Relaxed structures: CsSiTe3

One point defect at a time was put into CsSiTe3: Si vacancy (site 1 of 2); Te vacancy (site 4 of 6); Cs vacancy (17-fold site). The perfect cell has 40 atoms. Its lattice was held, and the atoms relaxed.

CsSiTe3 (Cc), relaxed in r2SCAN:
{"group": "Cc", "cell": {"a": 8.575, "b": 14.149, "c": 13.588, "beta": 100.95}, "sites": [["Cs", "4a", 0.4074, 0.2503, 0.2263], ["Cs", "4a", 0.499, 0.409, 0.4989], ["Si", "4a", 0.0453, 0.4451, 0.0256], ["Si", "4a", 0.4074, 0.0759, 0.7806], ["Te", "4a", 0.0183, 0.3843, 0.4619], ["Te", "4a", 0.1354, 0.4958, 0.2098], ["Te", "4a", 0.1712, 0.025, 0.2782], ["Te", "4a", 0.237, 0.3474, 0.9609], ["Te", "4a", 0.2683, 0.1317, 0.4983], ["Te", "4a", 0.3495, 0.2295, 0.6878]]}

CsSiTe3 (Cc), relaxed in PBEsol:
{"group": "Cc", "cell": {"a": 8.264, "b": 13.838, "c": 13.282, "beta": 101.4}, "sites": [["Cs", "4a", 0.0008, 0.0948, 0.9982], ["Cs", "4a", 0.4004, 0.2491, 0.2243], ["Si", "4a", 0.0476, 0.4442, 0.0257], ["Si", "4a", 0.4092, 0.0796, 0.7826], ["Te", "4a", 0.0198, 0.3795, 0.4688], ["Te", "4a", 0.1462, 0.4967, 0.2144], ["Te", "4a", 0.1628, 0.0242, 0.2787], ["Te", "4a", 0.2444, 0.3478, 0.9529], ["Te", "4a", 0.2595, 0.1326, 0.4944], ["Te", "4a", 0.3481, 0.236, 0.6882]]}

A neutral Si vacancy (site 1 of 2) in CsSiTe3 (Cc), 40-atom cell, relaxed in r2SCAN:
39
Lattice="-8.575 0 0.0233 0 -14.1494 0 1.7431 7.0747 13.3362" pbc="T T T"
Te -1.927 -8.93 0.025
Cs -8.457 -13.042 0.122
Si -3.909 -0.956 0.205
Si -8.153 -7.938 0.402
Te -5.674 -3.13 2.354
Te -1.815 -10.296 2.567
Te -4.166 -0.853 2.755
Te -7.824 -7.252 2.868
Cs -1.032 -3.454 2.924
Cs -5.777 -10.859 2.997
Te -3.376 -6.525 3.726
Si -1.473 -8.102 3.784
Te -7.973 0.252 4.229
Te -6.252 -1.219 5.806
Te -3.644 2.168 6.034
Te -7.668 -4.904 6.141
Te -1.055 -8.635 6.218
Cs -5.544 -8.317 6.562
Te -3.229 -5.109 6.72
Cs -1.659 -1.146 6.829
Te 0.809 2.133 6.885
Si -0.921 -6.214 7.03
Si -5.515 0.917 6.99
Te -3.018 -3.793 9.304
Te -4.93 0.091 9.352
Te -7.175 3.399 9.421
Te -0.552 -6.949 9.476
Cs -2.524 3.492 9.563
Cs -6.943 -3.466 9.687
Te -4.695 -7.424 10.32
Te -0.427 -0.279 10.431
Si -2.677 -5.983 10.475
Si -6.968 1.129 10.492
Te -0.277 4.863 12.672
Te -4.646 -2.272 12.825
Te -2.201 -5.538 12.923
Te -6.407 1.56 12.924
Te -4.438 5.071 12.952
Cs -2.437 1.291 13.323

A neutral Si vacancy (site 1 of 2) in CsSiTe3 (Cc), 40-atom cell, relaxed in PBEsol:
39
Lattice="-8.2636 0 0.0663 0 -13.8376 0 1.6121 6.9188 13.0076" pbc="T T T"
Cs -8.143 -12.705 0.124
Si -3.769 -0.943 0.286
Si -7.824 -7.758 0.424
Te -5.529 -3.152 2.39
Te -1.752 -10.142 2.517
Cs -1.073 -3.389 2.841
Te -4.039 -0.866 2.84
Cs -5.635 -10.584 2.918
Te -7.478 -7.042 2.887
Si -1.423 -7.955 3.729
Te -3.339 -6.376 3.677
Te -7.748 0.23 4.125
Te -6.056 -1.283 5.691
Te -3.449 2.103 5.782
Te -7.335 -4.812 5.935
Te -1.03 -8.498 6.163
Cs -5.338 -8.192 6.43
Te -3.207 -4.98 6.564
Cs -1.659 -1.178 6.628
Te 0.682 2.054 6.635
Si -5.313 0.888 6.82
Si -0.901 -6.058 6.892
Te -2.955 -3.628 9.145
Te -4.711 0.07 9.179
Te -6.971 3.405 9.192
Te -0.509 -6.818 9.333
Cs -2.535 3.431 9.337
Cs -6.77 -3.378 9.453
Te -4.654 -7.262 10.101
Te -0.519 -0.275 10.17
Si -2.635 -5.822 10.296
Si -6.751 1.151 10.269
Te -0.277 4.771 12.305
Te -4.442 -2.196 12.428
Te -2.21 -5.361 12.748
Te -6.24 1.605 12.705
Te -4.413 4.928 12.684
Te -0.286 -1.819 12.978
Cs -2.385 1.316 13.015

A neutral Te vacancy (site 4 of 6) in CsSiTe3 (Cc), 40-atom cell, relaxed in r2SCAN:
39
Lattice="-8.575 0 0.0233 0 -14.1494 0 1.7431 7.0747 13.3362" pbc="T T T"
Te -1.979 -8.995 0.192
Si -3.986 -0.811 0.326
Si -8.25 -7.88 0.412
Te -6.021 -3.297 2.49
Te -1.882 -10.337 2.599
Te -3.675 -0.09 2.775
Te -7.951 -7.169 2.863
Cs -1.329 -3.496 3.006
Cs -5.766 -10.687 3.103
Te -3.539 -6.664 3.724
Si -5.815 -1.103 3.727
Te -7.863 0.255 3.658
Si -1.54 -8.101 3.802
Te -5.222 -1.599 6.144
Te -3.309 2.229 6.066
Te -1.02 -8.653 6.212
Te -7.692 -4.835 6.206
Cs -5.606 -8.33 6.697
Te -3.237 -5.154 6.693
Te -7.421 1.888 6.725
Cs -1.242 -1.153 6.783
Si -0.925 -6.222 7.042
Si -5.08 0.816 6.999
Te -3.038 -3.777 9.215
Te -7.34 3.065 9.283
Te -4.652 0.193 9.427
Te -0.61 -6.935 9.495
Cs -2.647 3.72 9.606
Cs -6.883 -3.33 9.7
Si -7.178 0.636 10.2
Te -4.816 -7.378 10.372
Si -2.783 -5.972 10.426
Te -6.769 1.462 12.659
Te -0.438 4.882 12.785
Te -2.318 -5.459 12.856
Te -4.71 -2.219 12.897
Cs 1.69 -5.849 13.301
Cs -2.625 1.264 13.259
Te -4.541 5.156 13.317

A neutral Te vacancy (site 4 of 6) in CsSiTe3 (Cc), 40-atom cell, relaxed in PBEsol:
39
Lattice="-8.2636 0 0.0663 0 -13.8376 0 1.6121 6.9188 13.0076" pbc="T T T"
Te -1.953 -8.818 0.197
Si -3.829 -0.807 0.33
Si -7.923 -7.711 0.448
Te -5.832 -3.33 2.457
Te -1.89 -10.226 2.588
Te -3.488 -0.099 2.781
Te -7.603 -7.023 2.901
Cs -1.339 -3.458 2.915
Cs -5.634 -10.479 3.028
Te -7.666 0.231 3.645
Si -1.508 -7.985 3.748
Te -3.502 -6.526 3.654
Si -5.62 -1.151 3.688
Te -3.089 2.189 5.858
Te -7.365 -4.696 6.028
Te -5.051 -1.634 6.107
Te -1.007 -8.516 6.162
Cs -5.41 -8.196 6.55
Te -3.233 -5.042 6.498
Te -7.228 1.868 6.527
Cs -1.198 -1.184 6.641
Si -4.895 0.809 6.826
Si -0.911 -6.057 6.881
Te -3.056 -3.606 9.012
Te -7.086 3.107 9.081
Te -0.575 -6.765 9.335
Te -4.462 0.188 9.26
Cs -2.622 3.668 9.379
Cs -6.801 -3.206 9.525
Si -6.99 0.672 9.957
Te -4.778 -7.222 10.173
Si -2.755 -5.785 10.215
Te -6.609 1.494 12.421
Te -0.394 4.785 12.391
Te -4.508 -2.152 12.508
Te -2.323 -5.274 12.65
Cs -2.549 1.275 12.911
Cs 1.591 -5.648 12.984
Te -4.509 5.024 12.957

A neutral Cs vacancy (17-fold site) in CsSiTe3 (Cc), 40-atom cell, relaxed in r2SCAN:
39
Lattice="-8.575 0 0.0233 0 -14.1494 0 1.7431 7.0747 13.3362" pbc="T T T"
Cs -8.563 -12.787 0.031
Si -8.285 -7.749 0.376
Si -3.922 -0.633 0.352
Te -1.78 -10.279 2.472
Te -5.944 -3.235 2.464
Te -7.934 -7.085 2.831
Cs -1.431 -3.616 2.802
Te -3.632 0.013 2.826
Cs -5.647 -10.555 3.045
Si -5.762 -1.078 3.724
Te -7.788 0.35 3.716
Si -1.472 -8.154 3.757
Te -3.52 -6.753 3.753
Te -7.757 -4.967 6.112
Te -5.289 -1.667 6.137
Te -0.988 -8.768 6.158
Te -3.436 2.162 6.313
Te -3.267 -5.273 6.544
Cs -1.291 -1.325 6.62
Te -7.562 1.807 6.637
Cs -5.507 -8.454 6.76
Si -0.975 -6.359 6.999
Si -5.262 0.722 7.048
Te -3.031 -3.82 9.121
Te 1.165 3.192 9.161
Te -0.656 -7.048 9.463
Te -5.007 -0.068 9.481
Cs -6.956 -3.618 9.633
Cs -2.738 3.19 10.27
Te -4.773 -7.394 10.415
Si -2.763 -5.952 10.399
Te -0.521 -0.372 10.46
Si -7.07 1.06 10.456
Te -2.287 -5.311 12.806
Te -4.876 -2.218 12.803
Te -6.46 1.702 12.813
Te -0.32 5.168 12.757
Te -0.291 -1.737 13.267
Te -4.46 5.294 13.33

A neutral Cs vacancy (17-fold site) in CsSiTe3 (Cc), 40-atom cell, relaxed in PBEsol:
39
Lattice="-8.2636 0 0.0663 0 -13.8376 0 1.6121 6.9188 13.0076" pbc="T T T"
Si -7.963 -7.572 0.422
Si -3.759 -0.635 0.377
Te -1.712 -10.136 2.427
Te -5.743 -3.272 2.426
Cs -1.45 -3.56 2.702
Te -7.583 -6.896 2.874
Te -3.443 0.009 2.851
Cs -5.498 -10.35 2.98
Si -1.425 -8.013 3.707
Te -3.488 -6.621 3.668
Si -5.572 -1.124 3.683
Te -7.598 0.317 3.654
Te -7.443 -4.862 5.905
Te -0.994 -8.637 6.111
Te -5.149 -1.713 6.101
Te -3.269 2.1 6.07
Te -3.252 -5.136 6.372
Cs -1.259 -1.349 6.439
Te -7.386 1.78 6.458
Cs -5.306 -8.32 6.604
Si -0.967 -6.203 6.858
Si -5.097 0.705 6.909
Te -2.972 -3.647 8.931
Te 1.065 3.216 8.926
Te -0.6 -6.912 9.317
Te -4.814 -0.096 9.34
Cs -6.817 -3.501 9.409
Cs -2.723 3.163 9.993
Te -4.72 -7.211 10.196
Si -2.699 -5.772 10.204
Te -0.646 -0.322 10.199
Si -6.864 1.092 10.265
Te -4.679 -2.153 12.434
Te -0.289 5.062 12.36
Te -2.266 -5.127 12.61
Te -6.273 1.749 12.617
Te -0.406 -1.71 12.912
Te -4.428 5.165 12.987
Cs -6.609 -5.524 13.056
